Relaxed structures: RhCoNiAl

One point defect at a time was put into RhCoNiAl: Ni-on-Al antisite; Ni vacancy; Rh vacancy. The perfect cell has 32 atoms. Its lattice was held, and the atoms relaxed.

RhCoNiAl (I-4m2), spin-polarized, relaxed in r2SCAN:
{"group": "I-4m2", "cell": {"a": 3.739, "c": 7.023}, "sites": [["Al", "2a", 0, 0, 0], ["Co", "2d", 0, 0.5, 0.75], ["Ni", "2b", 0, 0, 0.5], ["Rh", "2c", 0, 0.5, 0.25]]}

RhCoNiAl (I-4m2), spin-polarized, relaxed in r2SCAN+rVV10:
{"group": "I-4m2", "cell": {"a": 3.727, "c": 7.005}, "sites": [["Al", "2a", 0, 0, 0], ["Co", "2d", 0, 0.5, 0.75], ["Ni", "2b", 0, 0, 0.5], ["Rh", "2c", 0, 0.5, 0.25]]}

A neutral Ni-on-Al antisite in RhCoNiAl (I-4m2), 32-atom cell, spin-polarized, relaxed in r2SCAN:
{"group": "I-4m2", "cell": {"a": 7.478, "c": 14.045}, "sites": [["Al", "2b", 0, 0, 0.5], ["Al", "4f", 0, 0.5, 0.0003], ["Al", "8h", 0.2481, 0.2519, 0.75], ["Co", "8i", 0, 0.243, 0.8764], ["Co", "8i", 0, 0.248, 0.3752], ["Ni", "2a", 0, 0, 0], ["Ni", "2c", 0, 0.5, 0.25], ["Ni", "2d", 0, 0.5, 0.75], ["Ni", "4e", 0, 0, 0.2516], ["Ni", "8g", 0.242, 0.242, 0], ["Rh", "8i", 0, 0.2514, 0.1268], ["Rh", "8i", 0, 0.2519, 0.6226]]}

A neutral Ni-on-Al antisite in RhCoNiAl (I-4m2), 32-atom cell, spin-polarized, relaxed in PBEsol:
{"group": "I-4m2", "cell": {"a": 7.384, "c": 13.99}, "sites": [["Al", "2b", 0, 0, 0.5], ["Al", "4f", 0, 0.5, 0.0002], ["Al", "8h", 0.2494, 0.2506, 0.75], ["Co", "8i", 0, 0.2438, 0.8767], ["Co", "8i", 0, 0.2496, 0.3758], ["Ni", "2a", 0, 0, 0], ["Ni", "2c", 0, 0.5, 0.25], ["Ni", "2d", 0, 0.5, 0.75], ["Ni", "4e", 0, 0, 0.2515], ["Ni", "8g", 0.2445, 0.2445, 0], ["Rh", "8i", 0, 0.2506, 0.1254], ["Rh", "8i", 0, 0.252, 0.6237]]}

A neutral Ni-on-Al antisite in RhCoNiAl (I-4m2), 32-atom cell, spin-polarized, relaxed in r2SCAN+rVV10:
{"group": "I-4m2", "cell": {"a": 7.455, "c": 14.011}, "sites": [["Al", "2b", 0, 0, 0.5], ["Al", "4f", 0, 0.5, 0.0002], ["Al", "8h", 0.2482, 0.2518, 0.75], ["Co", "8i", 0, 0.2431, 0.8765], ["Co", "8i", 0, 0.2482, 0.3753], ["Ni", "2a", 0, 0, 0], ["Ni", "2c", 0, 0.5, 0.25], ["Ni", "2d", 0, 0.5, 0.75], ["Ni", "4e", 0, 0, 0.2516], ["Ni", "8g", 0.2422, 0.2422, 0], ["Rh", "8i", 0, 0.2512, 0.1266], ["Rh", "8i", 0, 0.252, 0.6227]]}

A neutral Ni vacancy in RhCoNiAl (I-4m2), 32-atom cell, spin-polarized, relaxed in r2SCAN:
{"group": "I-4m2", "cell": {"a": 7.478, "c": 14.045}, "sites": [["Al", "2c", 0, 0.5, 0.25], ["Al", "2d", 0, 0.5, 0.75], ["Al", "4e", 0, 0, 0.2486], ["Al", "8g", 0.2479, 0.2479, 0], ["Co", "8i", 0, 0.2502, 0.625], ["Co", "8i", 0, 0.2538, 0.1252], ["Ni", "2b", 0, 0, 0.5], ["Ni", "4f", 0, 0.5, 0.5005], ["Ni", "8h", 0.2489, 0.2511, 0.75], ["Rh", "8i", 0, 0.2488, 0.3747], ["Rh", "8i", 0, 0.2495, 0.8759]]}

A neutral Ni vacancy in RhCoNiAl (I-4m2), 32-atom cell, spin-polarized, relaxed in PBEsol:
{"group": "I-4m2", "cell": {"a": 7.384, "c": 13.99}, "sites": [["Al", "2c", 0, 0.5, 0.25], ["Al", "2d", 0, 0.5, 0.75], ["Al", "4e", 0, 0, 0.2508], ["Al", "8g", 0.2465, 0.2465, 0], ["Co", "8i", 0, 0.2516, 0.6239], ["Co", "8i", 0, 0.2548, 0.1267], ["Ni", "2b", 0, 0, 0.5], ["Ni", "4f", 0, 0.5, 0.5004], ["Ni", "8h", 0.2495, 0.2505, 0.75], ["Rh", "8i", 0, 0.2449, 0.876], ["Rh", "8i", 0, 0.2488, 0.3756]]}

A neutral Ni vacancy in RhCoNiAl (I-4m2), 32-atom cell, spin-polarized, relaxed in r2SCAN+rVV10:
{"group": "I-4m2", "cell": {"a": 7.455, "c": 14.011}, "sites": [["Al", "2c", 0, 0.5, 0.25], ["Al", "2d", 0, 0.5, 0.75], ["Al", "4e", 0, 0, 0.2489], ["Al", "8g", 0.2476, 0.2476, 0], ["Co", "8i", 0, 0.2502, 0.6248], ["Co", "8i", 0, 0.2535, 0.1252], ["Ni", "2b", 0, 0, 0.5], ["Ni", "4f", 0, 0.5, 0.5006], ["Ni", "8h", 0.249, 0.251, 0.75], ["Rh", "8i", 0, 0.2489, 0.3748], ["Rh", "8i", 0, 0.2491, 0.8758]]}

A neutral Rh vacancy in RhCoNiAl (I-4m2), 32-atom cell, spin-polarized, relaxed in r2SCAN:
{"group": "I-4m2", "cell": {"a": 7.478, "c": 14.045}, "sites": [["Al", "8i", 0, 0.2441, 0.8789], ["Al", "8i", 0, 0.2505, 0.3743], ["Co", "2c", 0, 0.5, 0.25], ["Co", "2d", 0, 0.5, 0.75], ["Co", "4e", 0, 0, 0.2482], ["Co", "8g", 0.2485, 0.2485, 0.5], ["Ni", "8i", 0, 0.2365, 0.1201], ["Ni", "8i", 0, 0.251, 0.6252], ["Rh", "2b", 0, 0, 0.5], ["Rh", "4f", 0, 0.5, 0.0019], ["Rh", "8h", 0.2499, 0.2501, 0.75]]}

A neutral Rh vacancy in RhCoNiAl (I-4m2), 32-atom cell, spin-polarized, relaxed in PBEsol:
{"group": "I-4m2", "cell": {"a": 7.384, "c": 13.99}, "sites": [["Al", "8i", 0, 0.2388, 0.8792], ["Al", "8i", 0, 0.2504, 0.375], ["Co", "2c", 0, 0.5, 0.25], ["Co", "2d", 0, 0.5, 0.75], ["Co", "4e", 0, 0, 0.2488], ["Co", "8g", 0.2494, 0.2494, 0], ["Ni", "8i", 0, 0.2459, 0.1215], ["Ni", "8i", 0, 0.2514, 0.6257], ["Rh", "2b", 0, 0, 0.5], ["Rh", "4f", 0, 0.5, 0.5012], ["Rh", "8h", 0.2498, 0.2502, 0.25]]}

A neutral Rh vacancy in RhCoNiAl (I-4m2), 32-atom cell, spin-polarized, relaxed in r2SCAN+rVV10:
{"group": "I-4m2", "cell": {"a": 7.455, "c": 14.011}, "sites": [["Al", "8i", 0, 0.2433, 0.8791], ["Al", "8i", 0, 0.2505, 0.3744], ["Co", "2c", 0, 0.5, 0.25], ["Co", "2d", 0, 0.5, 0.75], ["Co", "4e", 0, 0, 0.2484], ["Co", "8g", 0.2487, 0.2487, 0.5], ["Ni", "8i", 0, 0.2369, 0.12], ["Ni", "8i", 0, 0.2512, 0.6252], ["Rh", "2b", 0, 0, 0.5], ["Rh", "4f", 0, 0.5, 0.0017], ["Rh", "8h", 0.2499, 0.2501, 0.75]]}
